Monoclinic FePdPt3 from first principles

This crystal was built from FePt4 (I4/m) by replacing 25% of the Pt by Pd in an ordered pattern.

How was it computed?
Structure relaxed by r2SCAN in a DFT program. Relaxed separately: the hybrid HSE06 and PBEsol.

Computing times, on virtual CPUs of a shared AMD EPYC server
Method | k-points | One run
r2SCAN | 12×12×12 | 3.1 min on 4 CPUs
PBEsol | 12×12×12 | 3.1 min on 2 CPUs
HSE06 | 10×10×10 | 2 min on 16 CPUs
PBEsol+DMFT (w2dynamics) | 10×10×10 | not given
One run is the wall time to compute the 5-atom cell from scratch, at fixed geometry with those k-points, plus any analysis of its bands, orbitals and charges, which differs between methods. DMFT's k-points and times are for primitive cells, which can have fewer atoms, and one run covers its bands and all the iterations of its loop.

r2SCAN tends to overstate a metal's moments. HSE06 tends to make a metal's bands too wide and its moments too large, so a GGA is often nearer to measurement. The density of states is a broadened average over interpolated bands, and can be 20% or more from the value at the Fermi level itself. Bulk FePdPt3 was computed with parallel spins. At its relaxed geometry under PBEsol, the lower of two antiparallel starts ends about 20 meV per magnetic atom higher, and no other order was tried.

Where are the atoms?
The crystal is monoclinic (Cm). Its primitive cell in extended XYZ format, in Å:
5
Lattice="-3.0621 3.072 1.9551 3.0621 -3.072 1.9551 3.0707 3.0806 -1.9551" pbc="T T T"
Fe 6.122 0.015 0
Pd 2.432 1.23 0
Pt 0.639 1.836 1.955
Pt 1.257 3.717 0
Pt 1.824 -0.628 1.955

What does the calculation predict?
Formation energy (eV/atom): r2SCAN gives −0.187, HSE06 gives −0.312, PBEsol gives −0.112
Spin moment per atom (μB): r2SCAN gives 0.95, HSE06 gives 1.03, PBEsol gives 0.79
Volume per atom (Å³): r2SCAN gives 14.75, HSE06 gives 14.80, PBEsol gives 14.37
Bulk modulus (GPa): r2SCAN gives 230, PBEsol gives 243
Density of states within 0.4 eV of E_F (states/eV per atom): r2SCAN gives 0.93, HSE06 gives 0.57, PBEsol gives 1.15

It has no band gap in r2SCAN. It has none in HSE06 either. Dynamical mean-field theory (PBEsol+DMFT in w2dynamics; U = 6.6 eV and J = 0.82 eV on Fe d; U = 5.1 eV and J = 0.7 eV on Pd d) describes the paramagnet at 600 K. Such results depend on U and J. The paramagnet is a bad metal, in which d electrons of Fe scatter too strongly to form quasiparticles, so it has no mass enhancement. It has unscreened d moments of up to 2.9 μB.

What is known of its stability?
At 0 K, PBEsol finds no imaginary vibration at the zone centre. Its r2SCAN energy of mixing from FePt4 and FePd4 in the I4/m structure is −13 meV/atom.